Relaxed structures: InGaSeTe

Sheets with different numbers of (100) layers were taken from layered InGaSeTe, stacked as in the bulk. Indices refer to the conventional cell of the ordered crystal (Cm). Each sheet stands free in vacuum, and its atoms and in-plane lattice relaxed.

A sheet of InGaSeTe (Cm), 1 layer, relaxed in PBE+D3(BJ):
8
Lattice="7.0138 0 0 0 4.0429 0 0 0 18.5799" pbc="T T F"
Te 6.846 0 6.462
Se 3.065 2.021 6.941
In 5.537 2.021 7.922
Ga 2.004 0 8.047
Ga 2.004 0 10.541
In 5.537 2.021 10.666
Se 3.065 2.021 11.647
Te 6.846 0 12.126

A sheet of InGaSeTe (Cm), 2 layers, relaxed in PBE+D3(BJ):
16
Lattice="7.0298 0 0 0 4.0402 0 0 0 27.1117" pbc="T T F"
Te 6.877 0 6.469
Se 3.08 2.02 6.906
In 5.542 2.02 7.907
Ga 2.039 0 8.031
Ga 2.035 0 10.526
In 5.529 2.02 10.646
Se 3.073 2.02 11.669
Te 6.874 0 12.072
Te 5.284 2.02 15.022
Se 1.525 0 15.484
In 3.983 0 16.485
Ga 0.45 2.02 16.58
Ga 0.456 2.02 19.076
In 3.992 0 19.225
Se 1.513 0 20.189
Te 5.316 2.02 20.671

A sheet of InGaSeTe (Cm), 3 layers, relaxed in PBE+D3(BJ):
24
Lattice="7.0392 0 0 0 4.0403 0 0 0 35.6435" pbc="T T F"
Te 6.881 0 6.499
Se 3.075 2.02 6.93
In 5.538 2.02 7.93
Ga 2.036 0 8.058
Ga 2.031 0 10.552
In 5.521 2.02 10.668
Se 3.067 2.02 11.698
Te 6.872 0 12.087
Te 5.312 2.02 15.031
Se 1.542 0 15.448
In 3.988 0 16.47
Ga 0.488 2.02 16.562
Ga 0.487 2.02 19.059
In 3.977 0 19.204
Se 1.517 0 20.211
Te 5.338 2.02 20.611
Te 3.745 0 23.536
Se 7.023 2.02 23.992
In 2.441 2.02 24.995
Ga 5.947 0 25.087
Ga 5.951 0 27.583
In 2.45 2.02 27.735
Se 7.009 2.02 28.696
Te 3.779 0 29.177
